Relaxed structures: Ba2CaBiO6

Films of Ba2CaBiO6 with (11-20) faces were cut to different thicknesses. Each has the bulk's composition, and bare surfaces. The in-plane lattice was held at the bulk's, and all atoms relaxed.

Ba2CaBiO6 (R-3), relaxed in PBEsol:
{"group": "R-3", "cell": {"a": 6.127, "c": 14.652}, "sites": [["Ba", "6c", 0, 0, 0.2517], ["Bi", "3b", 0, 0, 0.5], ["Ca", "3a", 0, 0, 0], ["O", "18f", 0.0168, 0.446, 0.2481]]}

Ba2CaBiO6 (R-3), relaxed in r2SCAN+D3(BJ):
{"group": "R-3", "cell": {"a": 6.13, "c": 14.724}, "sites": [["Ba", "6c", 0, 0, 0.2508], ["Bi", "3b", 0, 0, 0.5], ["Ca", "3a", 0, 0, 0], ["O", "18f", 0.0167, 0.4546, 0.2474]]}

The (11-20) surface of Ba2CaBiO6 (R-3), 6.1 Å film, relaxed in r2SCAN:
20
Lattice="6.0757 0.0159 0 -0.1747 8.6443 0 0 0 18.8984" pbc="T T F"
O 4.49 8.626 6.842
O 0.851 4.303 6.903
Ba 5.907 2.194 7.735
Ba 5.923 6.512 7.7
Ca 2.739 4.321 8.135
O 2.743 6.584 8.122
O 3.092 2.075 8.185
Bi 2.964 8.64 8.18
O 1.133 0.069 8.666
O 4.87 4.412 8.948
O 3.982 8.578 9.95
O 1.818 4.261 10.232
O 5.934 2.271 10.713
Bi 5.887 4.35 10.719
Ca 0.211 0.009 10.763
O 0.033 6.39 10.776
Ba 3.119 2.152 11.163
Ba 2.929 6.478 11.198
O 2.099 0.027 11.995
O 4.361 4.364 12.057

The (11-20) surface of Ba2CaBiO6 (R-3), 6.1 Å film, relaxed in PBEsol:
20
Lattice="6.0305 0.0002 0 -0.1956 8.5949 0 0 0 18.8984" pbc="T T F"
O 0.842 4.358 6.918
O 4.485 8.571 6.861
Ba -0.01 2.121 7.535
O 2.725 2.041 7.799
Ba 5.768 6.4 7.794
Ca 2.721 4.276 8.143
Bi 3.123 0.045 8.178
O 2.969 6.543 8.293
O 0.913 8.553 8.676
O 4.844 4.034 8.938
O 4.104 0.264 9.961
O 1.809 4.34 10.223
O 5.784 6.349 10.606
Bi 5.825 4.253 10.72
Ca 0.196 0.021 10.755
O 0.192 2.256 11.099
Ba 2.985 6.493 11.104
Ba 2.927 2.177 11.363
O 4.267 4.322 12.038
O 1.88 8.535 11.98

The (11-20) surface of Ba2CaBiO6 (R-3), 6.1 Å film, relaxed in r2SCAN+D3(BJ):
20
Lattice="6.051 0.0131 0 -0.1778 8.6117 0 0 0 18.8984" pbc="T T F"
O 4.483 8.604 6.838
O 0.838 4.286 6.886
Ba 5.893 6.486 7.696
Ba 5.899 2.182 7.751
Ca 2.73 4.307 8.113
O 2.728 6.558 8.077
O 3.062 2.067 8.168
Bi 2.951 8.606 8.171
O 1.132 0.057 8.697
O 4.843 4.399 8.96
O 3.967 8.538 9.938
O 1.804 4.256 10.202
O 5.926 2.258 10.731
Bi 5.859 4.331 10.728
Ca 0.206 0.005 10.785
O 0.031 6.366 10.821
Ba 3.088 2.144 11.147
Ba 2.916 6.451 11.202
O 2.099 0.027 12.013
O 4.327 4.334 12.06

The (11-20) surface of Ba2CaBiO6 (R-3), 9.2 Å film, relaxed in r2SCAN:
30
Lattice="6.0757 0.0159 0 -0.1747 8.6443 0 0 0 21.9619" pbc="T T F"
O 0.711 4.324 6.932
O 4.637 8.632 6.912
O 2.978 2.067 7.92
Ca 2.791 4.326 7.854
Ba 5.984 2.192 7.987
Ba 5.918 6.483 7.99
O 2.796 6.591 7.981
Bi 3.15 0.009 8.086
O 1.231 0.034 8.896
O 4.658 4.32 9.323
O 1.575 4.283 9.709
O 4.147 0.023 9.843
O -0.088 6.393 10.936
Ca 0 0 10.981
Ba 2.998 2.261 10.978
O 5.989 2.267 11.026
Bi -0.087 4.322 10.981
Ba 2.903 6.399 10.984
O 1.754 8.637 12.119
O 4.326 4.377 12.253
O 1.243 4.34 12.639
O 4.67 8.626 13.066
Bi 2.926 0.007 13.876
O 3.105 2.069 13.981
Ba -0.017 2.177 13.972
Ba -0.083 6.469 13.975
O 2.923 6.593 14.042
Ca 3.11 4.334 14.108
O 1.264 0.028 15.05
O 5.19 4.336 15.03

The (11-20) surface of Ba2CaBiO6 (R-3), 9.2 Å film, relaxed in PBEsol:
30
Lattice="6.0305 0.0002 0 -0.1956 8.5949 0 0 0 21.9619" pbc="T T F"
O 4.601 8.566 6.93
O 0.682 4.292 6.964
O 2.814 2.026 7.828
Ca 2.753 4.267 7.88
Ba 5.969 2.135 7.957
Ba 5.834 6.389 8.009
O 2.843 6.511 8.059
Bi 2.928 8.591 8.097
O 0.995 8.567 8.892
O 4.648 4.127 9.284
O 1.605 4.268 9.76
O 4.107 0.129 9.863
O 5.8 6.365 10.817
Ca 0 0 10.981
Ba 2.957 2.243 10.998
Bi -0.098 4.297 10.981
Ba 2.878 6.352 10.964
O 0.035 2.23 11.145
O 1.728 8.466 12.099
O 4.23 4.327 12.202
O 1.187 4.468 12.678
O 4.839 0.028 13.07
Bi 2.907 0.004 13.865
O 2.992 2.084 13.903
Ba 0.001 2.206 13.953
Ba -0.135 6.46 14.005
Ca 3.082 4.328 14.082
O 3.021 6.569 14.134
O 1.234 0.029 15.032
O 5.153 4.303 14.998

The (11-20) surface of Ba2CaBiO6 (R-3), 9.2 Å film, relaxed in r2SCAN+D3(BJ):
30
Lattice="6.051 0.0131 0 -0.1778 8.6117 0 0 0 21.9619" pbc="T T F"
O 0.699 4.309 6.923
O 4.617 8.596 6.912
O 2.952 2.06 7.91
Ca 2.777 4.308 7.851
Ba 5.959 2.182 7.993
Ba 5.886 6.454 7.996
O 2.779 6.561 7.985
Bi 3.133 0.008 8.086
O 1.223 0.032 8.909
O 4.633 4.295 9.323
O 1.568 4.264 9.708
O 4.131 0.028 9.84
O -0.094 6.371 10.93
Ca 0 0 10.981
Ba 2.984 2.252 10.979
O 5.968 2.253 11.032
Bi -0.089 4.306 10.981
Ba 2.889 6.372 10.983
O 1.742 8.596 12.122
O 4.305 4.36 12.254
O 1.24 4.33 12.638
O 4.65 8.593 13.053
Bi 2.918 0.006 13.876
O 3.095 2.063 13.977
Ba -0.013 2.171 13.966
Ba -0.086 6.443 13.969
Ca 3.096 4.317 14.111
O 2.921 6.565 14.052
O 5.175 4.315 15.039
O 1.256 0.029 15.05

The (11-20) surface of Ba2CaBiO6 (R-3), 12.3 Å film, relaxed in r2SCAN:
40
Lattice="6.0757 0.0159 0 -0.1747 8.6443 0 0 0 25.0255" pbc="T T F"
O 0.745 4.317 6.911
O 4.659 8.622 6.929
O 2.884 2.032 7.836
Ca 2.806 4.302 7.876
Ba 6.029 2.17 7.963
Ba 5.926 6.451 7.974
O 2.852 6.576 8.016
Bi 2.983 8.644 8.085
O 1.074 8.632 8.925
O 4.693 4.215 9.249
O 1.578 4.285 9.725
O 4.117 0.095 9.859
O 5.912 6.403 10.806
O -0.001 2.244 11.049
Bi 5.947 4.332 10.958
Ba 2.885 6.446 11.024
Ca -0.166 8.634 10.964
Ba 2.969 2.219 11.055
O 4.26 4.374 12.18
O 1.632 8.528 12.398
O 1.144 4.446 12.628
O 4.591 8.617 12.846
Ba -0.019 2.111 13.971
O 2.952 2.086 13.977
Ba -0.109 6.529 14.001
Bi 3.079 0.014 14.067
Ca 2.942 4.34 14.061
O 2.939 6.587 14.22
O 4.909 4.251 15.167
O 1.372 0.045 15.301
O 4.334 0.131 15.776
O 1.701 4.343 16.1
Bi 5.868 4.346 16.94
O -0.076 6.398 17.01
Ca 0.144 0.028 17.15
Ba 2.998 2.176 17.062
Ba 2.926 6.539 17.052
O 0.067 2.298 17.19
O 2.205 0.013 18.114
O 4.193 4.369 18.097

The (11-20) surface of Ba2CaBiO6 (R-3), 12.3 Å film, relaxed in PBEsol:
40
Lattice="6.0305 0.0002 0 -0.1956 8.5949 0 0 0 25.0255" pbc="T T F"
O 0.713 4.275 6.953
O 4.624 8.53 6.953
O 2.784 1.991 7.746
Ba -0.037 2.113 7.941
Ca 2.77 4.24 7.906
Ba 5.86 6.362 7.986
O 2.84 6.498 8.083
Bi 2.937 8.578 8.102
O 1.012 8.551 8.918
O 4.673 4.06 9.235
O 1.61 4.239 9.777
O 4.073 0.158 9.886
O 5.777 6.349 10.697
Bi 5.902 4.284 10.964
Ba 2.853 6.392 11.011
Ca -0.184 8.574 10.965
Ba 2.939 2.211 11.081
O 0.062 2.215 11.156
O 4.194 4.353 12.17
O 1.605 8.353 12.379
O 1.117 4.54 12.646
O 4.559 8.539 12.856
Ba -0.022 2.087 13.945
O 2.855 2.082 13.87
Ba -0.131 6.501 14.015
Bi 3.046 0.014 14.061
Ca 2.906 4.318 14.06
O 2.976 6.543 14.328
O 4.875 4.14 15.14
O 1.307 0.058 15.248
O 4.275 0.238 15.79
O 1.71 4.341 16.108
Bi 5.815 4.314 16.924
O -0.118 6.395 16.943
Ba 2.892 6.531 17.039
Ca 0.148 0.058 17.119
Ba 2.954 2.185 17.084
O 0.134 2.307 17.28
O 2.204 0.023 18.072
O 4.128 4.362 18.072

The (11-20) surface of Ba2CaBiO6 (R-3), 12.3 Å film, relaxed in r2SCAN+D3(BJ):
40
Lattice="6.051 0.0131 0 -0.1778 8.6117 0 0 0 25.0255" pbc="T T F"
O 0.728 4.302 6.911
O 4.638 8.582 6.929
O 2.874 2.027 7.83
Ca 2.79 4.285 7.879
Ba 5.995 2.16 7.973
Ba 5.896 6.426 7.986
O 2.823 6.548 8.022
Bi 2.964 8.611 8.088
O 1.063 8.608 8.94
O 4.665 4.201 9.258
O 1.574 4.259 9.732
O 4.105 0.093 9.857
O 5.893 6.38 10.811
Bi 5.922 4.313 10.963
Ba 2.87 6.422 11.03
Ca -0.166 8.603 10.967
O -0.014 2.233 11.059
Ba 2.957 2.208 11.06
O 4.24 4.362 12.186
O 1.621 8.498 12.393
O 1.137 4.426 12.632
O 4.57 8.575 12.84
Ba -0.021 2.104 13.966
O 2.95 2.079 13.966
Ba -0.112 6.502 13.996
Bi 3.065 0.012 14.062
Ca 2.925 4.321 14.058
O 2.917 6.558 14.215
O 4.883 4.233 15.169
O 1.363 0.053 15.293
O 4.322 0.125 15.767
O 1.696 4.316 16.086
Bi 5.846 4.326 16.938
O -0.064 6.376 17.003
Ba 2.914 6.512 17.04
Ca 0.146 0.027 17.146
Ba 2.992 2.165 17.053
O 0.062 2.285 17.196
O 2.209 0.01 18.114
O 4.172 4.356 18.096
